Relaxed structures: Ta3CN2

Biaxial strain was applied to Ta3CN2 in the (001) plane. Positive strain is tensile. Indices refer to the conventional cell of the ordered crystal (Amm2). On the hexagonal axes of the simpler crystal in which C and N aren't told apart, (001) is of the type {11-20}. The atoms and the rest of the lattice relaxed, so that the only stress is the imposed one.

Ta3CN2 (Amm2), -1.2% biaxial strain in the (001) plane, relaxed in PBEsol (VASP):
{"group": "Amm2", "cell": {"a": 2.877, "b": 9.043, "c": 5.218}, "sites": [["C", "2a", 0, 0, 0.6074], ["N", "4d", 0, 0.1962, 0.1944], ["Ta", "2a", 0, 0, 0.0054], ["Ta", "4e", 0.5, 0.1664, 0.4992]]}

Ta3CN2 (Amm2), -2.4% biaxial strain in the (001) plane, relaxed in PBEsol (VASP):
{"group": "Amm2", "cell": {"a": 2.842, "b": 8.933, "c": 5.267}, "sites": [["C", "2a", 0, 0, 0.3919], ["N", "4d", 0, 0.1959, 0.8045], ["Ta", "2a", 0, 0, 0.9972], ["Ta", "4e", 0.5, 0.1671, 0.501]]}

Ta3CN2 (Amm2), -3.6% biaxial strain in the (001) plane, relaxed in PBEsol (VASP):
{"group": "Amm2", "cell": {"a": 2.808, "b": 8.823, "c": 5.32}, "sites": [["C", "2a", 0, 0, 0.3913], ["N", "4d", 0, 0.1954, 0.8032], ["Ta", "2a", 0, 0, 0.0001], ["Ta", "4e", 0.5, 0.168, 0.5011]]}

Ta3CN2 (Amm2), -3.6% biaxial strain in the (001) plane, other dimensions held, relaxed in PBEsol (VASP):
{"group": "Amm2", "cell": {"a": 2.808, "b": 8.823, "c": 5.17}, "sites": [["C", "2a", 0, 0, 0.3933], ["N", "4d", 0, 0.1968, 0.8038], ["Ta", "2a", 0, 0, 0.9968], ["Ta", "4e", 0.5, 0.1671, 0.5011]]}
